Computed properties of NbTa2Ag (Cmm2)

This crystal was modelled from NbW2Ag (Cmm2; itself made from Nb by substitution) by replacing W by Ta.

We optimised the atoms and lattice with plane-wave PBEsol, keeping the symmetry. For comparison we relaxed it with the machine-learned potential PET-OMAD-S.

Computing times, on virtual CPUs of a shared Intel Xeon (Granite Rapids) server
Method | k-points | One run
PBEsol | 15×15×4 | 2.4 min on 1 CPU
r2SCAN | 15×15×4 | 2.7 min on 2 CPUs
PET-OMAD-S | n/a | under 1 s on 1 CPU
One run is the wall time to compute the 4-atom cell from scratch, at fixed geometry with those k-points, plus any analysis of its bands, orbitals and charges, which differs between methods.

The plasma energy is the unscreened one, from the bands' slopes on the Fermi surface, which was sampled on a fine grid of its own, and not on the k-mesh. It is not the plasmon's energy, which is shifted by transitions between bands. Among metals that have been measured, Drude fits to optical data mostly come within 10% of such values for simple and noble metals. They are up to about 40% lower for transition metals and their compounds, and lower still for strongly correlated ones. The mean over directions is a root mean square. Spin-orbit coupling can matter with Ta: in tests on metals with 5d elements, it lowered the plasma energy by 5% typically and 17% at most. The resistivity is only the part that phonons cause in a perfect, ordered crystal, by the Boltzmann equation with harmonic phonons and no thermal expansion. In tests, half of 39 compounds measured 1.2 to 2 times PBEsol's, in part from their defects. A third measured more, carbides often several times as much, and a few somewhat less. Spin-orbit coupling is left out, and can matter with Ta: in tests with Ta, W, Re, Ir and Pt, leaving it out put the resistivity 4 to 36% low. The mean over directions is the inverse of the mean conductivity, and is near a polycrystal's value.

The crystal is orthorhombic (Cmm2). Its primitive cell in extended XYZ format, in Å:
4
Lattice="1.6932 -2.1991 0 1.6932 2.1991 0 0 0 9.3087" pbc="T T T"
Nb 0 0 4.635
Ag 1.693 0 6.992
Ta 0 0 0.019
Ta 1.693 0 2.317

Formation energy (eV/atom): PBEsol gives 0.071, PET-OMAD-S gives 0.097
Volume per atom (Å³): PBEsol gives 17.33, PET-OMAD-S gives 17.34
Resistivity from phonons at 300 K (mean over directions), in μΩ cm: PBEsol gives 21.2
Drude plasma energy (mean over directions), in eV: PBEsol gives 5.32

It has no band gap in PBEsol, and the states at the Fermi level are mainly Ta d and Nb d.

At 0 K, PBEsol finds no imaginary vibration in a supercell of 128 atoms. In PBEsol it is unstable against its elements.